Ag4Se3 (I41/amd)

Ag4Se3 was derived from Cu4O3 (I41/amd) by replacing Cu by Ag, then replacing O by Se.

Method
r2SCAN: meta-GGA DFT, gave the structure
HSE06: hybrid DFT, relaxed for itself
PBEsol: plane-wave DFT, relaxed for itself
MACE-MPA-0: machine-learned potential, relaxed for itself

Computing times, on virtual CPUs of a shared AMD EPYC server
Method | k-points | One run
r2SCAN | 5×5×5 | 94 s on 1 CPU
PBEsol | 5×5×5 | 84 s on 1 CPU
r2SCAN+D3(BJ) | 5×5×5 | 78 s on 1 CPU
HISS | 5×5×5 | 65 s on 16 CPUs
HSE06 | 5×5×5 | 2.5 min on 16 CPUs
MACE-MPA-0 | n/a | under 1 s on 1 CPU
One run is the wall time to compute the 14-atom cell from scratch, at fixed geometry with those k-points, plus any analysis of its bands, orbitals and charges, which differs between methods.

HSE06 tends to make a metal's bands too wide and its moments too large, so a GGA is often nearer to measurement. The density of states is a broadened average over interpolated bands, and can be 20% or more from the value at the Fermi level itself.

Properties
Formation energy (eV/atom): r2SCAN gives 0.012, HSE06 gives −0.012, PBEsol gives 0.104, MACE-MPA-0 gives −0.011
Volume per atom (Å³): r2SCAN gives 27.77, HSE06 gives 28.46, PBEsol gives 26.96, MACE-MPA-0 gives 28.91
Density of states within 0.4 eV of E_F (states/eV per atom): r2SCAN gives 0.36, HSE06 gives 0.34, PBEsol gives 0.36
Highest phonon at Γ (cm⁻¹): r2SCAN gives 248, HSE06 gives 242, PBEsol gives 256, MACE-MPA-0 gives 238

It has no band gap in r2SCAN, and the states at the Fermi level are mainly Se p and Ag d. It has none in HISS or HSE06 either.

Stability
At 0 K, r2SCAN finds a vibration that is very soft or unstable, though HSE06 finds no imaginary vibration at the zone centre.

Structure
{"space_group": "I41/amd (No. 141, origin choice 1)", "abc_angstrom": [7.581, 7.581, 13.529], "angles": [90, 90, 90], "sites": [["Se", "4b", 0, 0, 0.5], ["Se", "8e", 0, 0, 0.2433], ["Ag", "8d", 0.25, 0, 0.375], ["Ag", "8c", 0, 0.25, 0.125]]}